Relaxed structures: Ag6AsPO8

Hydrostatic pressure was applied to Ag6AsPO8. The atoms and the lattice relaxed at each pressure.

Ag6AsPO8 (P23), at 4 GPa, relaxed in PBEsol (Quantum ESPRESSO):
{"group": "P23", "cell": {"a": 5.969}, "sites": [["Ag", "6g", 0, 0.5, 0.2464], ["As", "1b", 0.5, 0.5, 0.5], ["O", "4e", 0.1509, 0.1509, 0.8491], ["O", "4e", 0.3328, 0.3328, 0.3328], ["P", "1a", 0, 0, 0]]}

Ag6AsPO8 (P23), at 8 GPa, relaxed in PBEsol (Quantum ESPRESSO):
{"group": "P23", "cell": {"a": 5.904}, "sites": [["Ag", "6g", 0, 0.5, 0.2469], ["As", "1b", 0.5, 0.5, 0.5], ["O", "4e", 0.152, 0.152, 0.848], ["O", "4e", 0.3316, 0.3316, 0.3316], ["P", "1a", 0, 0, 0]]}

Ag6AsPO8 (P23), at 12 GPa, relaxed in PBEsol (Quantum ESPRESSO):
{"group": "P23", "cell": {"a": 5.85}, "sites": [["Ag", "6g", 0, 0.5, 0.2473], ["As", "1b", 0.5, 0.5, 0.5], ["O", "4e", 0.153, 0.153, 0.847], ["O", "4e", 0.3305, 0.3305, 0.3305], ["P", "1a", 0, 0, 0]]}

Ag6AsPO8 (P23), at 16 GPa, relaxed in PBEsol (Quantum ESPRESSO):
{"group": "P23", "cell": {"a": 5.803}, "sites": [["Ag", "6g", 0, 0.5, 0.2476], ["As", "1b", 0.5, 0.5, 0.5], ["O", "4e", 0.1538, 0.1538, 0.8462], ["O", "4e", 0.3296, 0.3296, 0.3296], ["P", "1a", 0, 0, 0]]}
